Relaxed structures: Bi4Te3

The amount of Sb in Bi4Te3 was varied, by putting it in place of one Bi atom (6-fold site) in cells of 49, 28 and 7 atoms. In each cell the atoms and the lattice relaxed.

Bi4Te3 (R-3m), relaxed in optB86b-vdW (VASP):
{"group": "R-3m", "cell": {"a": 4.474, "c": 42.1}, "sites": [["Bi", "6c", 0, 0, 0.1469], ["Bi", "6c", 0, 0, 0.2858], ["Te", "3a", 0, 0, 0], ["Te", "6c", 0, 0, 0.4216]]}

Bi4Te3 (R-3m), relaxed in r2SCAN+D3(BJ) (our DFT code):
{"group": "R-3m", "cell": {"a": 4.447, "c": 42.723}, "sites": [["Bi", "6c", 0, 0, 0.1475], ["Bi", "6c", 0, 0, 0.2864], ["Te", "3a", 0, 0, 0], ["Te", "6c", 0, 0, 0.4198]]}

Bi4Te3 (R-3m), relaxed in PBE0 (our DFT code):
{"group": "R-3m", "cell": {"a": 4.442, "c": 43.48}, "sites": [["Bi", "6c", 0, 0, 0.1479], ["Bi", "6c", 0, 0, 0.2871], ["Te", "3a", 0, 0, 0], ["Te", "6c", 0, 0, 0.4181]]}

Sb substituting for Bi (6-fold site) in Bi4Te3 (R-3m), 3.57% Sb, relaxed in r2SCAN (our DFT code):
{"group": "R3", "cell": {"a": 11.807, "c": 43.78}, "sites": [["Bi", "3a", 0, 0, 0.2908], ["Bi", "3a", 0, 0, 0.4302], ["Bi", "3a", 0, 0, 0.995], ["Bi", "9b", 0.0457, 0.2384, 0.0972], ["Bi", "9b", 0.0467, 0.2373, 0.6612], ["Bi", "9b", 0.0472, 0.2386, 0.5222], ["Bi", "9b", 0.0479, 0.2382, 0.9575], ["Bi", "9b", 0.1418, 0.7134, 0.2904], ["Bi", "9b", 0.1423, 0.7136, 0.4301], ["Bi", "9b", 0.1425, 0.714, 0.9949], ["Bi", "9b", 0.1438, 0.7165, 0.8555], ["Sb", "3a", 0, 0, 0.8563], ["Te", "3a", 0, 0, 0.1433], ["Te", "3a", 0, 0, 0.5608], ["Te", "3a", 0, 0, 0.7248], ["Te", "9b", 0.0473, 0.237, 0.8097], ["Te", "9b", 0.0477, 0.2381, 0.3916], ["Te", "9b", 0.0487, 0.2383, 0.2276], ["Te", "9b", 0.1429, 0.7138, 0.725], ["Te", "9b", 0.143, 0.7144, 0.1431], ["Te", "9b", 0.1485, 0.7131, 0.5603]]}

Sb substituting for Bi (6-fold site) in Bi4Te3 (R-3m), 3.57% Sb, relaxed in PBEsol (our DFT code):
{"group": "R3", "cell": {"a": 11.729, "c": 41.56}, "sites": [["Bi", "3a", 0, 0, 0.4284], ["Bi", "3a", 0, 0, 0.5676], ["Bi", "3a", 0, 0, 0.8608], ["Bi", "9b", 0.0465, 0.8084, 0.2347], ["Bi", "9b", 0.0473, 0.8092, 0.5276], ["Bi", "9b", 0.0473, 0.8091, 0.0951], ["Bi", "9b", 0.049, 0.8097, 0.6668], ["Bi", "9b", 0.141, 0.4284, 0.428], ["Bi", "9b", 0.1421, 0.4277, 0.0001], ["Bi", "9b", 0.1427, 0.4294, 0.8612], ["Bi", "9b", 0.1429, 0.4284, 0.5675], ["Sb", "3a", 0, 0, 0], ["Te", "3a", 0, 0, 0.1361], ["Te", "3a", 0, 0, 0.2925], ["Te", "3a", 0, 0, 0.714], ["Te", "9b", 0.0465, 0.8145, 0.9598], ["Te", "9b", 0.0467, 0.8094, 0.8026], ["Te", "9b", 0.0478, 0.8098, 0.3808], ["Te", "9b", 0.1428, 0.4285, 0.1361], ["Te", "9b", 0.1434, 0.4286, 0.2925], ["Te", "9b", 0.1448, 0.4311, 0.7139]]}

Sb substituting for Bi (6-fold site) in Bi4Te3 (R-3m), 3.57% Sb, relaxed in r2SCAN+D3(BJ) (our DFT code):
{"group": "R3", "cell": {"a": 11.75, "c": 42.802}, "sites": [["Bi", "3a", 0, 0, 0.424], ["Bi", "3a", 0, 0, 0.7189], ["Bi", "3a", 0, 0, 0.8581], ["Bi", "9b", 0.0458, 0.2384, 0.5251], ["Bi", "9b", 0.0467, 0.2372, 0.0903], ["Bi", "9b", 0.0474, 0.2387, 0.9514], ["Bi", "9b", 0.0479, 0.2383, 0.3856], ["Bi", "9b", 0.1417, 0.7133, 0.7185], ["Bi", "9b", 0.1424, 0.7138, 0.858], ["Bi", "9b", 0.1425, 0.714, 0.4239], ["Bi", "9b", 0.1435, 0.7162, 0.2847], ["Sb", "3a", 0, 0, 0.2854], ["Te", "3a", 0, 0, 0.1518], ["Te", "3a", 0, 0, 0.5718], ["Te", "3a", 0, 0, 0.991], ["Te", "9b", 0.0472, 0.2365, 0.2384], ["Te", "9b", 0.0477, 0.2382, 0.8186], ["Te", "9b", 0.0485, 0.2382, 0.6577], ["Te", "9b", 0.1428, 0.7136, 0.152], ["Te", "9b", 0.143, 0.7144, 0.5716], ["Te", "9b", 0.1482, 0.7132, 0.9904]]}

Sb substituting for Bi (6-fold site) in Bi4Te3 (R-3m), 3.57% Sb, relaxed in PBE0 (our DFT code):
{"group": "R3", "cell": {"a": 11.734, "c": 43.442}, "sites": [["Bi", "3a", 0, 0, 0.0048], ["Bi", "3a", 0, 0, 0.5699], ["Bi", "3a", 0, 0, 0.7093], ["Bi", "9b", 0.0468, 0.8088, 0.2367], ["Bi", "9b", 0.0468, 0.8086, 0.3763], ["Bi", "9b", 0.0474, 0.8092, 0.6717], ["Bi", "9b", 0.0502, 0.8107, 0.8111], ["Bi", "9b", 0.1402, 0.4282, 0.5696], ["Bi", "9b", 0.1417, 0.4282, 0.1444], ["Bi", "9b", 0.1428, 0.4294, 0.0053], ["Bi", "9b", 0.143, 0.4285, 0.7092], ["Sb", "3a", 0, 0, 0.1432], ["Te", "3a", 0, 0, 0.2753], ["Te", "3a", 0, 0, 0.439], ["Te", "3a", 0, 0, 0.8567], ["Te", "9b", 0.0464, 0.8155, 0.1062], ["Te", "9b", 0.0471, 0.8094, 0.9418], ["Te", "9b", 0.0479, 0.8098, 0.5236], ["Te", "9b", 0.143, 0.4285, 0.2753], ["Te", "9b", 0.1435, 0.4295, 0.857], ["Te", "9b", 0.1439, 0.4284, 0.4389]]}

Sb substituting for Bi (6-fold site) in Bi4Te3 (R-3m), 3.57% Sb, relaxed in HSE06 (our DFT code):
{"group": "R3", "cell": {"a": 11.743, "c": 43.315}, "sites": [["Bi", "3a", 0, 0, 0.2906], ["Bi", "3a", 0, 0, 0.43], ["Bi", "3a", 0, 0, 0.9952], ["Bi", "9b", 0.0455, 0.2385, 0.097], ["Bi", "9b", 0.0468, 0.2373, 0.6614], ["Bi", "9b", 0.0469, 0.2385, 0.5224], ["Bi", "9b", 0.0478, 0.2381, 0.9573], ["Bi", "9b", 0.1419, 0.7135, 0.2902], ["Bi", "9b", 0.1422, 0.7135, 0.4299], ["Bi", "9b", 0.1426, 0.7141, 0.995], ["Bi", "9b", 0.1439, 0.7167, 0.8557], ["Sb", "3a", 0, 0, 0.8567], ["Te", "3a", 0, 0, 0.1432], ["Te", "3a", 0, 0, 0.5613], ["Te", "3a", 0, 0, 0.7244], ["Te", "9b", 0.0474, 0.237, 0.8097], ["Te", "9b", 0.0478, 0.2382, 0.3912], ["Te", "9b", 0.0488, 0.2383, 0.228], ["Te", "9b", 0.1427, 0.7136, 0.7246], ["Te", "9b", 0.1431, 0.7145, 0.1431], ["Te", "9b", 0.1487, 0.713, 0.5607]]}

Sb substituting for Bi (6-fold site) in Bi4Te3 (R-3m), 6.25% Sb, relaxed in r2SCAN (our DFT code):
{"group": "R3m", "cell": {"a": 8.919, "c": 43.624}, "sites": [["Bi", "3a", 0, 0, 0.2109], ["Bi", "3a", 0, 0, 0.3529], ["Bi", "3a", 0, 0, 0.6477], ["Bi", "9b", 0.0007, 0.5004, 0.2132], ["Bi", "9b", 0.0008, 0.5004, 0.3522], ["Bi", "9b", 0.002, 0.501, 0.7876], ["Bi", "9b", 0.1671, 0.3342, 0.9816], ["Sb", "3a", 0, 0, 0.7854], ["Te", "3a", 0, 0, 0.0817], ["Te", "3a", 0, 0, 0.5001], ["Te", "3a", 0, 0, 0.9186], ["Te", "9b", 0.0016, 0.5008, 0.9181], ["Te", "9b", 0.0017, 0.5009, 0.4995], ["Te", "9b", 0.1703, 0.3406, 0.4154]]}

Sb substituting for Bi (6-fold site) in Bi4Te3 (R-3m), 6.25% Sb, relaxed in PBEsol (our DFT code):
{"group": "R3m", "cell": {"a": 8.858, "c": 41.421}, "sites": [["Bi", "3a", 0, 0, 0.2129], ["Bi", "3a", 0, 0, 0.3545], ["Bi", "3a", 0, 0, 0.6462], ["Bi", "9b", 0.0007, 0.5004, 0.3534], ["Bi", "9b", 0.0009, 0.5004, 0.7858], ["Bi", "9b", 0.1667, 0.3334, 0.5478], ["Bi", "9b", 0.1674, 0.3349, 0.9803], ["Sb", "3a", 0, 0, 0.7851], ["Te", "3a", 0, 0, 0.0778], ["Te", "3a", 0, 0, 0.5], ["Te", "3a", 0, 0, 0.9224], ["Te", "9b", 0.002, 0.501, 0.9219], ["Te", "9b", 0.0036, 0.5018, 0.4994], ["Te", "9b", 0.1702, 0.3404, 0.4118]]}

Sb substituting for Bi (6-fold site) in Bi4Te3 (R-3m), 6.25% Sb, relaxed in r2SCAN+D3(BJ) (our DFT code):
{"group": "R3m", "cell": {"a": 8.875, "c": 42.684}, "sites": [["Bi", "3a", 0, 0, 0.3528], ["Bi", "3a", 0, 0, 0.6465], ["Bi", "3a", 0, 0, 0.7883], ["Bi", "9b", 0.0012, 0.5006, 0.3522], ["Bi", "9b", 0.1669, 0.3337, 0.1195], ["Bi", "9b", 0.1671, 0.3341, 0.9807], ["Bi", "9b", 0.1674, 0.3349, 0.5465], ["Sb", "3a", 0, 0, 0.2148], ["Te", "3a", 0, 0, 0.0799], ["Te", "3a", 0, 0, 0.5], ["Te", "3a", 0, 0, 0.9199], ["Te", "9b", 0.007, 0.5035, 0.9194], ["Te", "9b", 0.1676, 0.3352, 0.4137], ["Te", "9b", 0.168, 0.3359, 0.8339]]}

Sb substituting for Bi (6-fold site) in Bi4Te3 (R-3m), 6.25% Sb, relaxed in PBE0 (our DFT code):
{"group": "R3m", "cell": {"a": 8.858, "c": 43.599}, "sites": [["Bi", "3a", 0, 0, 0.1477], ["Bi", "3a", 0, 0, 0.7103], ["Bi", "3a", 0, 0, 0.8528], ["Bi", "9b", 0.0008, 0.5004, 0.8522], ["Bi", "9b", 0.0013, 0.5006, 0.7133], ["Bi", "9b", 0.0026, 0.5013, 0.2879], ["Bi", "9b", 0.1671, 0.3341, 0.4816], ["Sb", "3a", 0, 0, 0.285], ["Te", "3a", 0, 0, 0.0001], ["Te", "3a", 0, 0, 0.4183], ["Te", "3a", 0, 0, 0.5821], ["Te", "9b", 0.0013, 0.5006, 0.9995], ["Te", "9b", 0.0018, 0.5009, 0.4178], ["Te", "9b", 0.1705, 0.3411, 0.9157]]}

Sb substituting for Bi (6-fold site) in Bi4Te3 (R-3m), 6.25% Sb, relaxed in HSE06 (our DFT code):
{"group": "R3m", "cell": {"a": 8.873, "c": 43.184}, "sites": [["Bi", "3a", 0, 0, 0.3525], ["Bi", "3a", 0, 0, 0.647], ["Bi", "3a", 0, 0, 0.7891], ["Bi", "9b", 0.0008, 0.5004, 0.3519], ["Bi", "9b", 0.1671, 0.3342, 0.981], ["Bi", "9b", 0.1671, 0.3343, 0.1199], ["Bi", "9b", 0.1678, 0.3356, 0.5459], ["Sb", "3a", 0, 0, 0.2148], ["Te", "3a", 0, 0, 0.0811], ["Te", "3a", 0, 0, 0.4999], ["Te", "3a", 0, 0, 0.9186], ["Te", "9b", 0.0078, 0.5039, 0.9182], ["Te", "9b", 0.1675, 0.335, 0.8339], ["Te", "9b", 0.1675, 0.335, 0.4149]]}

Sb substituting for Bi (6-fold site) in Bi4Te3 (R-3m), 25% Sb, relaxed in r2SCAN (our DFT code):
7
Lattice="4.4318 0 0 -2.2159 -3.838 0 0 2.5587 -14.4688" pbc="T T T"
Bi 0 0 -12.512
Te 2.216 1.279 -10.795
Bi 2.216 -1.279 -8.018
Bi 0 0 -6.362
Te 0 -2.559 -3.639
Sb 2.216 -1.279 -2.008
Te 0 0 -0.074

Sb substituting for Bi (6-fold site) in Bi4Te3 (R-3m), 25% Sb, relaxed in PBEsol (our DFT code):
7
Lattice="4.404 0 0 -2.202 -3.814 0 0 2.5427 -13.7438" pbc="T T T"
Bi 0 0 -11.828
Te 2.202 1.271 -10.098
Bi 2.202 -1.271 -7.675
Bi 0 0 -5.993
Te 0 -2.543 -3.599
Sb 2.202 -1.271 -1.964
Te 0 0 -0.075

Sb substituting for Bi (6-fold site) in Bi4Te3 (R-3m), 25% Sb, relaxed in optB86b-vdW (VASP):
7
Lattice="4.4398 0 0 -2.2199 -3.845 0 0 2.5633 -13.9539" pbc="T T T"
Bi 0 0 -12.012
Te 2.22 1.282 -10.271
Bi 2.22 -1.282 -7.782
Bi 0 0 -6.097
Te 0 -2.563 -3.641
Sb 2.22 -1.282 -1.989
Te 0 0 -0.069

Sb substituting for Bi (6-fold site) in Bi4Te3 (R-3m), 25% Sb, relaxed in r2SCAN+D3(BJ) (our DFT code):
7
Lattice="4.4103 0 0 -2.2052 -3.8194 0 0 2.5463 -14.1539" pbc="T T T"
Bi 0 0 -12.214
Te 2.205 1.273 -10.494
Bi 2.205 -1.273 -7.864
Bi 0 0 -6.205
Te 0 -2.546 -3.62
Sb 2.205 -1.273 -1.991
Te 0 0 -0.073

Sb substituting for Bi (6-fold site) in Bi4Te3 (R-3m), 25% Sb, relaxed in PBE0 (our DFT code):
7
Lattice="4.4012 0 0 -2.2006 -3.8115 0 0 2.541 -14.4452" pbc="T T T"
Bi 0 0 -12.497
Te 2.201 1.271 -10.793
Bi 2.201 -1.271 -8.001
Bi 0 0 -6.354
Te 0 -2.541 -3.613
Sb 2.201 -1.271 -1.999
Te 0 0 -0.078

Sb substituting for Bi (6-fold site) in Bi4Te3 (R-3m), 25% Sb, relaxed in HSE06 (our DFT code):
7
Lattice="4.4095 0 0 -2.2048 -3.8187 0 0 2.5458 -14.2895" pbc="T T T"
Bi 0 0 -12.346
Te 2.205 1.273 -10.639
Bi 2.205 -1.273 -7.927
Bi 0 0 -6.277
Te 0 -2.546 -3.61
Sb 2.205 -1.273 -1.993
Te 0 0 -0.077
